Relaxed structures: Fe3SnGe

Biaxial strain was applied to Fe3SnGe in the (0001) plane. Positive strain is tensile. The atoms and the rest of the lattice relaxed, so that the only stress is the imposed one.

Fe3SnGe (R3m), -0.75% biaxial strain in the (0001) plane, spin-polarized, relaxed in PBE:
{"group": "R3m", "cell": {"a": 5.144, "c": 19.403}, "sites": [["Fe", "9b", 0.0022, 0.5011, 0.1099], ["Fe", "9b", 0.1737, 0.3473, 0.22], ["Ge", "3a", 0, 0, 0.1148], ["Ge", "3a", 0, 0, 0.6677], ["Sn", "3a", 0, 0, 0.3306], ["Sn", "3a", 0, 0, 0.8972]]}

Fe3SnGe (R3m), -1.5% biaxial strain in the (0001) plane, spin-polarized, relaxed in PBE:
{"group": "R3m", "cell": {"a": 5.106, "c": 19.487}, "sites": [["Fe", "9b", 0.0019, 0.5009, 0.1099], ["Fe", "9b", 0.1731, 0.3463, 0.2199], ["Ge", "3a", 0, 0, 0.1148], ["Ge", "3a", 0, 0, 0.6677], ["Sn", "3a", 0, 0, 0.3308], ["Sn", "3a", 0, 0, 0.8974]]}

Fe3SnGe (R3m), -2.25% biaxial strain in the (0001) plane, spin-polarized, relaxed in PBE:
{"group": "R3m", "cell": {"a": 5.067, "c": 19.567}, "sites": [["Fe", "9b", 0.012, 0.506, 0.1135], ["Fe", "9b", 0.1674, 0.3349, 0.2235], ["Ge", "3a", 0, 0, 0.3324], ["Ge", "3a", 0, 0, 0.8852], ["Sn", "3a", 0, 0, 0.1024], ["Sn", "3a", 0, 0, 0.6691]]}

Fe3SnGe (R3m), -2.25% biaxial strain in the (0001) plane, other dimensions held, spin-polarized, relaxed in PBE:
{"group": "R3m", "cell": {"a": 5.067, "c": 19.317}, "sites": [["Fe", "9b", 0.0121, 0.506, 0.1135], ["Fe", "9b", 0.167, 0.3339, 0.2235], ["Ge", "3a", 0, 0, 0.3327], ["Ge", "3a", 0, 0, 0.8862], ["Sn", "3a", 0, 0, 0.1009], ["Sn", "3a", 0, 0, 0.6691]]}
